Relaxed structures: Pd2NiAg3Sn2

In Pd2NiAg3Sn2, one Pd atom in 8 (site 2 of 2) was replaced by Li, Pt or Au. All runs used one cell of 32 atoms, in which the atoms and the lattice relaxed.

Pd2NiAg3Sn2 (Pm), relaxed in r2SCAN:
{"group": "Pm", "cell": {"a": 4.957, "b": 4.607, "c": 5.836, "beta": 90.37}, "sites": [["Ag", "1b", 0.3218, 0.5, 0.9966], ["Ag", "1b", 0.8256, 0.5, 0.2534], ["Ag", "1b", 0.8435, 0.5, 0.749], ["Ni", "1a", 0.1786, 0, 0.7438], ["Pd", "1a", 0.1694, 0, 0.2489], ["Pd", "1a", 0.6601, 0, 0.5108], ["Sn", "1a", 0.6789, 0, 0.9922], ["Sn", "1b", 0.3222, 0.5, 0.5053]]}

Pd2NiAg3Sn2 (Pm), relaxed in PBEsol:
{"group": "Pm", "cell": {"a": 4.932, "b": 4.572, "c": 5.762, "beta": 90.2}, "sites": [["Ag", "1b", 0.3227, 0.5, 0.9958], ["Ag", "1b", 0.828, 0.5, 0.2528], ["Ag", "1b", 0.844, 0.5, 0.7494], ["Ni", "1a", 0.1743, 0, 0.7442], ["Pd", "1a", 0.1691, 0, 0.2495], ["Pd", "1a", 0.6617, 0, 0.5097], ["Sn", "1a", 0.6756, 0, 0.9943], ["Sn", "1b", 0.3247, 0.5, 0.5043]]}

Pd2NiAg3Sn2 (Pm), relaxed in HSE06:
{"group": "Pm", "cell": {"a": 4.951, "b": 4.611, "c": 5.856, "beta": 90.37}, "sites": [["Ag", "1b", 0.3222, 0.5, 0.997], ["Ag", "1b", 0.8243, 0.5, 0.2536], ["Ag", "1b", 0.8412, 0.5, 0.7487], ["Ni", "1a", 0.1821, 0, 0.7454], ["Pd", "1a", 0.1706, 0, 0.2484], ["Pd", "1a", 0.6581, 0, 0.5101], ["Sn", "1a", 0.6808, 0, 0.9911], ["Sn", "1b", 0.3208, 0.5, 0.5058]]}

Pd2NiAg3Sn2 (Pm), relaxed in HSE03:
{"group": "Pm", "cell": {"a": 4.959, "b": 4.616, "c": 5.86, "beta": 90.37}, "sites": [["Ag", "1b", 0.3221, 0.5, 0.9969], ["Ag", "1b", 0.8246, 0.5, 0.2536], ["Ag", "1b", 0.8416, 0.5, 0.7486], ["Ni", "1a", 0.1816, 0, 0.745], ["Pd", "1a", 0.1703, 0, 0.2486], ["Pd", "1a", 0.6581, 0, 0.5102], ["Sn", "1a", 0.6805, 0, 0.9913], ["Sn", "1b", 0.3211, 0.5, 0.5056]]}

Li substituting for Pd (site 2 of 2) in Pd2NiAg3Sn2 (Pm), 1 in 8, relaxed in r2SCAN:
32
Lattice="4.9262 -4.5921 -5.8312 -4.9262 -4.5921 5.8312 -5.0036 -4.5921 -5.8983" pbc="T T T"
Pd -1.776 -9.184 -8.818
Ag -0.865 -6.93 -7.33
Ag -3.448 -11.482 -5.898
Ag 1.584 -6.961 -5.859
Ag -3.448 -6.886 -5.898
Sn -1.761 -9.184 -5.821
Sn -1.682 -4.592 -5.828
Sn 3.343 -4.592 -5.772
Ag -5.772 -11.509 -4.385
Ni -4.104 -9.184 -4.396
Ag -5.772 -6.86 -4.385
Ag -0.782 -6.875 -4.427
Ni -4.119 -4.592 -4.425
Ni 0.868 -4.592 -4.377
Pd -1.665 -9.184 -3.053
Sn -3.363 -11.393 -3.019
Pd -6.63 -9.184 -2.95
Sn -3.363 -6.975 -3.019
Sn 1.581 -6.905 -2.958
Pd -1.8 -4.592 -3.003
Li -4.155 -4.592 -1.567
Ag -0.902 -6.88 -1.509
Ag -5.791 -6.846 -1.499
Pd 0.766 -4.592 -1.53
Ag -0.902 -2.304 -1.509
Pd -4.098 -9.184 -1.392
Ag -3.342 -6.815 -0.028
Sn -1.507 -4.592 0.119
Ag -5.708 -6.901 1.404
Ni -3.978 -4.592 1.517
Sn -3.345 -6.871 2.873
Pd -4.122 -4.592 4.367

Li substituting for Pd (site 2 of 2) in Pd2NiAg3Sn2 (Pm), 1 in 8, relaxed in PBEsol:
32
Lattice="4.9155 -4.5573 -5.7625 -4.9155 -4.5573 5.7625 -4.9637 -4.5573 -5.8044" pbc="T T T"
Pd -1.732 -9.115 -8.693
Ag -0.835 -6.876 -7.227
Ag -3.402 -11.399 -5.799
Ag 1.589 -6.906 -5.781
Ag -3.402 -6.83 -5.799
Sn -1.66 -4.557 -5.753
Sn -1.738 -9.115 -5.742
Sn 3.318 -4.557 -5.718
Ag -0.768 -6.823 -4.358
Ag -5.729 -11.418 -4.321
Ni -4.091 -9.115 -4.326
Ag -5.729 -6.811 -4.321
Ni -4.107 -4.557 -4.343
Ni 0.854 -4.557 -4.325
Sn -3.328 -11.321 -2.96
Pd -1.645 -9.115 -2.985
Sn -3.328 -6.908 -2.96
Pd -6.594 -9.115 -2.907
Sn 1.595 -6.85 -2.916
Pd -1.766 -4.557 -2.938
Ag -5.751 -6.796 -1.464
Ag -0.874 -6.83 -1.476
Li -4.143 -4.557 -1.526
Pd 0.78 -4.557 -1.503
Ag -0.874 -2.285 -1.476
Pd -4.085 -9.115 -1.389
Ag -3.326 -6.766 -0.019
Sn -1.522 -4.557 0.096
Ag -5.683 -6.849 1.405
Ni -4.017 -4.557 1.492
Sn -3.321 -6.822 2.846
Pd -4.107 -4.557 4.314

Li substituting for Pd (site 2 of 2) in Pd2NiAg3Sn2 (Pm), 1 in 8, relaxed in HSE06:
32
Lattice="4.9175 -4.6038 -5.847 -4.9175 -4.6038 5.847 -4.9993 -4.6038 -5.9181" pbc="T T T"
Pd -1.785 -9.208 -8.823
Ag -0.875 -6.942 -7.35
Ag -3.449 -11.504 -5.92
Ag 1.583 -6.99 -5.881
Ag -3.449 -6.911 -5.92
Sn -1.761 -9.208 -5.829
Sn -1.7 -4.604 -5.845
Sn 3.351 -4.604 -5.779
Ni -4.115 -4.604 -4.452
Ag -5.78 -11.543 -4.397
Ni -4.08 -9.208 -4.417
Ag -5.78 -6.872 -4.397
Ag -0.798 -6.869 -4.439
Ni 0.891 -4.604 -4.394
Pd -1.652 -9.208 -3.076
Sn -3.364 -11.387 -3.035
Pd -6.615 -9.208 -2.962
Sn -3.364 -7.028 -3.035
Sn 1.571 -6.933 -2.971
Pd -1.85 -4.604 -2.975
Li -4.163 -4.604 -1.603
Ag -5.792 -6.87 -1.503
Ag -0.905 -6.904 -1.517
Pd 0.763 -4.604 -1.537
Ag -0.905 -2.304 -1.517
Pd -4.07 -9.208 -1.381
Ag -3.335 -6.821 -0.034
Sn -1.47 -4.604 0.123
Ag -5.716 -6.942 1.408
Ni -3.933 -4.604 1.508
Sn -3.346 -6.878 2.876
Pd -4.098 -4.604 4.382

Li substituting for Pd (site 2 of 2) in Pd2NiAg3Sn2 (Pm), 1 in 8, relaxed in HSE03:
32
Lattice="4.9276 -4.6074 -5.8476 -4.9276 -4.6074 5.8476 -5.0121 -4.6074 -5.9209" pbc="T T T"
Pd -1.791 -9.215 -8.828
Ag -0.875 -6.949 -7.351
Ag -3.459 -11.516 -5.923
Ag 1.585 -6.996 -5.884
Ag -3.459 -6.913 -5.923
Sn -1.773 -9.215 -5.834
Sn -1.703 -4.607 -5.846
Sn 3.352 -4.607 -5.782
Ni -4.127 -4.607 -4.453
Ag -5.79 -11.552 -4.398
Ni -4.095 -9.215 -4.417
Ag -5.79 -6.877 -4.398
Ag -0.796 -6.879 -4.441
Ni 0.89 -4.607 -4.392
Pd -1.66 -9.215 -3.077
Sn -3.369 -11.401 -3.036
Pd -6.631 -9.215 -2.96
Sn -3.369 -7.029 -3.036
Sn 1.577 -6.936 -2.971
Pd -1.851 -4.607 -2.981
Li -4.174 -4.607 -1.603
Ag -5.803 -6.873 -1.504
Ag -0.906 -6.908 -1.518
Pd 0.762 -4.607 -1.537
Ag -0.906 -2.307 -1.518
Pd -4.084 -9.215 -1.385
Ag -3.342 -6.826 -0.036
Sn -1.479 -4.607 0.124
Ag -5.724 -6.943 1.407
Ni -3.941 -4.607 1.51
Sn -3.35 -6.886 2.877
Pd -4.113 -4.607 4.378

Pt substituting for Pd (site 2 of 2) in Pd2NiAg3Sn2 (Pm), 1 in 8, relaxed in r2SCAN:
32
Lattice="4.9562 -4.6145 -5.8205 -4.9562 -4.6145 5.8205 -4.9641 -4.6145 -5.8273" pbc="T T T"
Pd -1.674 -9.229 -8.799
Ag -0.88 -6.904 -7.304
Ag -3.358 -11.547 -5.794
Sn -1.578 -9.229 -5.789
Ag -3.358 -6.911 -5.794
Ag 1.586 -6.893 -5.794
Sn -1.577 -4.615 -5.78
Sn 3.37 -4.615 -5.778
Ag -5.741 -11.525 -4.377
Ag -5.741 -6.933 -4.377
Ag -0.785 -6.924 -4.354
Ni -4.097 -9.229 -4.332
Ni -4.092 -4.615 -4.299
Ni 0.885 -4.615 -4.315
Pd -6.667 -9.229 -3.013
Pd -1.693 -9.229 -2.975
Pd -1.675 -4.615 -2.974
Sn -3.368 -11.549 -2.933
Sn -3.368 -6.909 -2.933
Sn 1.597 -6.915 -2.938
Pd -4.124 -9.229 -1.484
Ag -5.837 -6.939 -1.484
Ag -0.854 -6.927 -1.473
Ag -0.854 -2.302 -1.473
Pt -4.113 -4.615 -1.445
Pd 0.86 -4.615 -1.424
Ag -3.371 -6.95 0.026
Sn -1.618 -4.615 0.011
Ni -4.097 -4.615 1.448
Ag -5.741 -6.92 1.467
Sn -3.359 -6.929 2.882
Pd -4.106 -4.615 4.364

Pt substituting for Pd (site 2 of 2) in Pd2NiAg3Sn2 (Pm), 1 in 8, relaxed in PBEsol:
32
Lattice="4.9364 -4.5788 -5.7508 -4.9364 -4.5788 5.7508 -4.937 -4.5788 -5.7512" pbc="T T T"
Pd -1.653 -9.158 -8.682
Ag -0.858 -6.854 -7.206
Ag -3.338 -11.454 -5.719
Sn -1.595 -9.158 -5.72
Ag -3.338 -6.861 -5.719
Ag 1.589 -6.852 -5.721
Sn -1.593 -4.579 -5.719
Sn 3.336 -4.579 -5.72
Ag -5.708 -11.441 -4.317
Ni -4.09 -9.158 -4.279
Ag -5.708 -6.875 -4.317
Ag -0.774 -6.867 -4.304
Ni -4.085 -4.579 -4.256
Ni 0.865 -4.579 -4.27
Pd -6.62 -9.158 -2.952
Sn -3.335 -11.449 -2.894
Pd -1.671 -9.158 -2.928
Sn -3.335 -6.867 -2.894
Sn 1.604 -6.864 -2.898
Pd -1.664 -4.579 -2.928
Pd -4.104 -9.158 -1.453
Ag -5.794 -6.882 -1.455
Ag -0.841 -6.872 -1.452
Ag -0.841 -2.286 -1.452
Pt -4.102 -4.579 -1.433
Pd 0.85 -4.579 -1.422
Ag -3.347 -6.885 0.03
Sn -1.612 -4.579 0.012
Ag -5.71 -6.869 1.447
Ni -4.093 -4.579 1.438
Sn -3.332 -6.872 2.853
Pd -4.096 -4.579 4.311

Pt substituting for Pd (site 2 of 2) in Pd2NiAg3Sn2 (Pm), 1 in 8, relaxed in HSE06:
32
Lattice="4.9662 -4.6191 -5.8471 -4.9662 -4.6191 5.8471 -4.9458 -4.6191 -5.8296" pbc="T T T"
Pd -1.655 -9.238 -8.807
Sn 1.6 -6.948 -8.779
Ag -0.862 -6.91 -7.32
Ag -3.336 -11.556 -5.796
Sn -1.538 -9.238 -5.809
Ag -3.336 -6.921 -5.796
Ag 1.599 -6.905 -5.81
Sn -1.544 -4.619 -5.789
Sn 3.384 -4.619 -5.795
Ag -5.739 -11.537 -4.372
Ag -5.739 -6.939 -4.372
Ag -0.786 -6.932 -4.358
Ni -4.085 -9.238 -4.346
Ni -4.075 -4.619 -4.31
Ni 0.914 -4.619 -4.341
Pd -6.67 -9.238 -2.999
Pd -1.703 -9.238 -2.983
Pd -1.675 -4.619 -2.98
Sn -3.366 -6.909 -2.932
Sn 1.598 -6.917 -2.947
Pd -4.103 -9.238 -1.475
Ag -5.828 -6.948 -1.473
Ag -0.854 -6.938 -1.474
Ag -0.854 -2.3 -1.474
Pt -4.084 -4.619 -1.441
Pd 0.873 -4.619 -1.43
Ag -3.367 -6.952 0.037
Sn -1.611 -4.619 0.015
Ag -5.753 -6.925 1.489
Ni -4.097 -4.619 1.454
Sn -3.369 -6.94 2.9
Pd -4.104 -4.619 4.392

Pt substituting for Pd (site 2 of 2) in Pd2NiAg3Sn2 (Pm), 1 in 8, relaxed in HSE03:
32
Lattice="4.9727 -4.6234 -5.8512 -4.9727 -4.6234 5.8512 -4.955 -4.6234 -5.836" pbc="T T T"
Pd -1.659 -9.247 -8.816
Sn 1.603 -6.953 -8.786
Ag -0.864 -6.916 -7.327
Ag -3.343 -11.567 -5.803
Sn -1.546 -9.247 -5.814
Ag -3.343 -6.927 -5.803
Ag 1.599 -6.911 -5.815
Sn -1.551 -4.623 -5.795
Sn 3.388 -4.623 -5.801
Ag -5.747 -11.548 -4.377
Ag -5.747 -6.946 -4.377
Ag -0.787 -6.938 -4.362
Ni -4.093 -9.247 -4.349
Ni -4.083 -4.623 -4.311
Ni 0.912 -4.623 -4.342
Pd -6.681 -9.247 -3.006
Pd -1.705 -9.247 -2.985
Pd -1.678 -4.623 -2.982
Sn -3.37 -6.917 -2.935
Sn 1.601 -6.924 -2.949
Pd -4.113 -9.247 -1.479
Ag -5.836 -6.954 -1.476
Ag -0.854 -6.944 -1.475
Ag -0.854 -2.303 -1.475
Pt -4.094 -4.623 -1.443
Pd 0.873 -4.623 -1.432
Ag -3.373 -6.959 0.036
Sn -1.615 -4.623 0.014
Ag -5.759 -6.932 1.489
Ni -4.106 -4.623 1.455
Sn -3.371 -6.946 2.902
Pd -4.111 -4.623 4.393

Au substituting for Pd (site 2 of 2) in Pd2NiAg3Sn2 (Pm), 1 in 8, relaxed in r2SCAN:
32
Lattice="4.9683 -4.6162 -5.8061 -4.9683 -4.6162 5.8061 -5.021 -4.6162 -5.8518" pbc="T T T"
Pd -1.798 -9.232 -8.821
Ag -0.908 -6.91 -7.292
Ag -3.432 -11.566 -5.838
Sn -1.756 -9.232 -5.76
Ag -3.432 -6.899 -5.838
Ag 1.613 -6.934 -5.812
Sn -1.646 -4.616 -5.775
Sn 3.383 -4.616 -5.765
Ag -5.786 -11.557 -4.367
Ag -5.786 -6.907 -4.367
Ag -0.777 -6.923 -4.387
Ni -4.135 -9.232 -4.333
Ni -4.124 -4.616 -4.321
Ni 0.848 -4.616 -4.341
Sn -3.371 -11.46 -2.984
Pd -6.71 -9.232 -2.974
Pd -1.657 -9.232 -2.99
Sn -3.371 -7.005 -2.984
Pd -1.743 -4.616 -2.973
Sn 1.597 -6.939 -2.947
Ag -5.876 -6.938 -1.486
Ag -0.875 -6.918 -1.488
Au -4.24 -4.616 -1.516
Pd 0.82 -4.616 -1.465
Ag -0.875 -2.315 -1.488
Pd -4.138 -9.232 -1.446
Ag -3.355 -6.914 -0.006
Sn -1.517 -4.616 0.085
Ag -5.745 -6.926 1.419
Ni -4.04 -4.616 1.425
Sn -3.371 -6.91 2.859
Pd -4.136 -4.616 4.35

Au substituting for Pd (site 2 of 2) in Pd2NiAg3Sn2 (Pm), 1 in 8, relaxed in PBEsol:
32
Lattice="4.9507 -4.5804 -5.7428 -4.9507 -4.5804 5.7428 -4.9806 -4.5804 -5.7687" pbc="T T T"
Pd -1.748 -9.161 -8.69
Ag -0.877 -6.858 -7.199
Ag -3.394 -11.472 -5.754
Ag -3.394 -6.849 -5.754
Sn -1.737 -9.161 -5.695
Ag 1.616 -6.877 -5.736
Sn -1.64 -4.58 -5.715
Sn 3.356 -4.58 -5.709
Ag -5.743 -11.465 -4.307
Ni -4.121 -9.161 -4.279
Ag -5.743 -6.856 -4.307
Ag -0.765 -6.867 -4.33
Ni -4.114 -4.58 -4.266
Ni 0.84 -4.58 -4.291
Sn -3.335 -11.378 -2.936
Pd -6.661 -9.161 -2.929
Pd -1.637 -9.161 -2.937
Sn -3.335 -6.944 -2.936
Sn 1.605 -6.881 -2.906
Pd -1.715 -4.58 -2.926
Ag -5.827 -6.883 -1.456
Ag -0.856 -6.867 -1.462
Au -4.196 -4.58 -1.478
Pd 0.819 -4.58 -1.454
Ag -0.856 -2.294 -1.462
Pd -4.118 -9.161 -1.429
Ag -3.335 -6.864 0.006
Sn -1.533 -4.58 0.066
Ag -5.716 -6.874 1.412
Ni -4.065 -4.58 1.421
Sn -3.346 -6.86 2.837
Pd -4.119 -4.58 4.301

Au substituting for Pd (site 2 of 2) in Pd2NiAg3Sn2 (Pm), 1 in 8, relaxed in HSE06:
32
Lattice="4.9583 -4.6265 -5.8289 -4.9583 -4.6265 5.8289 -5.006 -4.6265 -5.8707" pbc="T T T"
Pd -1.81 -9.253 -8.854
Ag -0.908 -6.925 -7.321
Ag -3.419 -11.588 -5.858
Ag -3.419 -6.917 -5.858
Sn -1.741 -9.253 -5.779
Ag 1.611 -6.946 -5.835
Sn -1.628 -4.626 -5.787
Sn 3.397 -4.626 -5.784
Ag -5.785 -11.583 -4.381
Ni -4.089 -9.253 -4.358
Ag -5.785 -6.923 -4.381
Ag -0.791 -6.936 -4.399
Ni 0.838 -4.626 -4.364
Ni -4.106 -4.626 -4.34
Sn -3.371 -11.478 -2.997
Pd -6.686 -9.253 -2.978
Pd -1.649 -9.253 -2.999
Sn -3.371 -7.028 -2.997
Sn 1.589 -6.959 -2.962
Pd -1.764 -4.626 -2.965
Ag -5.867 -6.954 -1.492
Ag -0.876 -6.936 -1.494
Au -4.237 -4.626 -1.519
Pd 0.818 -4.626 -1.46
Ag -0.876 -2.317 -1.494
Pd -4.105 -9.253 -1.449
Ag -3.347 -6.933 -0.006
Sn -1.503 -4.626 0.094
Ag -5.75 -6.944 1.43
Ni -3.993 -4.626 1.41
Sn -3.37 -6.92 2.867
Pd -4.104 -4.626 4.377

Au substituting for Pd (site 2 of 2) in Pd2NiAg3Sn2 (Pm), 1 in 8, relaxed in HSE03:
32
Lattice="4.9688 -4.6302 -5.8303 -4.9688 -4.6302 5.8303 -5.0183 -4.6302 -5.8735" pbc="T T T"
Pd -1.813 -9.26 -8.857
Ag -0.909 -6.932 -7.323
Ag -3.428 -11.6 -5.861
Ag -3.428 -6.921 -5.861
Sn -1.751 -9.26 -5.783
Ag 1.614 -6.952 -5.837
Sn -1.633 -4.63 -5.791
Sn 3.4 -4.63 -5.787
Ag -5.796 -11.592 -4.382
Ni -4.107 -9.26 -4.358
Ag -5.796 -6.929 -4.382
Ag -0.79 -6.943 -4.401
Ni 0.841 -4.63 -4.363
Ni -4.118 -4.63 -4.342
Sn -3.376 -11.488 -2.998
Pd -6.703 -9.26 -2.978
Pd -1.657 -9.26 -3.001
Sn -3.376 -7.033 -2.998
Sn 1.594 -6.964 -2.961
Pd -1.767 -4.63 -2.97
Pd -4.119 -9.26 -1.451
Ag -5.878 -6.959 -1.493
Ag -0.877 -6.94 -1.495
Au -4.246 -4.63 -1.521
Pd 0.819 -4.63 -1.463
Ag -0.877 -2.32 -1.495
Ag -3.355 -6.939 -0.007
Sn -1.51 -4.63 0.093
Ag -5.758 -6.948 1.43
Ni -4.002 -4.63 1.415
Sn -3.375 -6.927 2.869
Pd -4.119 -4.63 4.374
